CdCu4O5 (Cm)

This crystal was derived from CdZn4O5 (Cm; itself made from ZnO by substitution) by replacing Zn by Cu.

VASP relaxed the cell in PBEsol, with PBE PAW potentials (O, Cu, Cd), a 520 eV cutoff, Gaussian smearing of 0.1 eV. A copy was also relaxed with the machine-learned potential PET-OMat-S.

Computing times, on virtual CPUs of a shared server
Method | k-points | One run
PBEsol (VASP) | 10×10×10 | 8.2 min on 16 CPUs
PET-OMat-S | n/a | under 1 s on 1 CPU
One run is the wall time to compute the 10-atom cell from scratch, at fixed geometry with those k-points, plus any analysis of its bands, orbitals and charges, which differs between methods.

The density of states is a broadened average over interpolated bands, and can be 20% or more from the value at the Fermi level itself. PBEsol often misses the gap of magnetic compounds like this one. The spins were started parallel, and another order may lie lower.

The crystal is monoclinic (Cm). Its primitive cell in fractional coordinates:
a, b, c = 3.347, 5.706, 6.743 Å; α, β, γ = 78.57°, 104.37°, 107.05°
O 0.1746 0.3377 0.0115
O 0.385 0.9182 0.8518
O 0.5876 0.5503 0.6249
O 0.8224 0.1422 0.5026
O 0.0284 0.7996 0.2573
Cu 0.9819 0.9831 0.9808
Cu 0.181 0.5928 0.7692
Cu 0.4199 0.2005 0.6394
Cu 0.6119 0.8243 0.3995
Cd 0.8072 0.4014 0.213

Property | PBEsol | PET-OMat-S
Formation energy (eV/atom) | −0.557 | n/a
Spin moment per atom (μB) | 0.08 | n/a
Volume per atom (Å³) | 11.81 | 12.34
Bulk modulus (GPa) | n/a | 95
Density of states at E_F (states/eV per atom) | 0.93 | n/a

It has no band gap in PBEsol, and the states at the Fermi level are mainly Cu d and O p.

At 0 K, PET-OMat-S finds no imaginary vibration in a supercell of 20 atoms.